Crystal record: DyFe4B4 (P42/n)

The starting structure is that of LaRu4B4 (P42/n), with La replaced by Dy, and Ru replaced by Fe.

Method
VASP relaxed the atoms and the lattice in PBE, with PBE PAW potentials (B, Fe_pv, Dy_3), a 520 eV cutoff, Gaussian smearing of 0.1 eV and 4×4×7 k-points along the computed cell's own vectors. The spins are collinear and spin–orbit coupling is left out, so no moment has an orbital part. An atom's moment is the part within a sphere round it, so the atoms' moments needn't add up to the cell's. In a test, a search of spin orders like the one below ended with antiparallel spins for three in four known antiferromagnets, and with parallel ones for seven in eight ferromagnets.

Computing times, on virtual CPUs of a shared Intel Xeon server
Method | k-points | Work | Runs | Total CPU time
PBE (VASP) | 4×4×7 | 1 cell of 18 atoms, relaxed | 4 | 48 min
A total includes any relaxation, mostly from another method's geometry, and further runs for band edges, spin states, other properties or references, whose cells and meshes can differ.

The 4f electrons of Dy are frozen in the core, as in Dy³⁺, so no computed moment includes theirs. By Hund's rules the free ion has 10 μB, from spin and orbit together, and a crystal's field can lower that. The PBE formation energy is against the pure elements, each relaxed by the same method, and has no fitted corrections. In a test on known compounds, such values lay typically 0.05 eV per atom from measured enthalpies, and over 0.18 in one case of ten. It doesn't show whether the crystal is stable against other compounds.

Structure
The crystal is tetragonal, P42/n (No. 86, origin choice 1), with a = 6.940 Å, c = 3.815 Å. These and the sites are of the conventional cell, and the computed one has 18 atoms.

Element | Site | Position | Spin moment in PBE, without the 4f electrons of Dy (μB)
B | 8g | 0.1667, 0.6993, 0.1066 | −0.01
Fe | 8g | 0.1147, 0.3679, 0.1095 | 0.22
Dy | 2b | 0, 0, 1/2 | −0.03

Results
Property | Method and value
Net spin moment of the 18-atom cell, without the 4f electrons of Dy | PBE gives 1.54 μB
Formation energy | PBE gives −0.489 eV/atom
Volume | PBE gives 10.21 Å³ per atom

In PBE the state given has parallel spins, and no gap or one of under 0.1 eV. Its spins started with sizes of 3 μB on Fe. The crystal was first relaxed from a start with parallel spins, and two other patterns of signs were then tried at that geometry. The first state is the one given. The nearest other had no atom with a moment of 0.1 μB or more, with a net moment of 0.00 μB for this cell, and lay 3 meV per atom of Fe above it. So small a difference leaves the true order open. The relaxation kept the symmetry of the atoms and their starting spins. Any distortions of under 0.02 Å were then averaged out.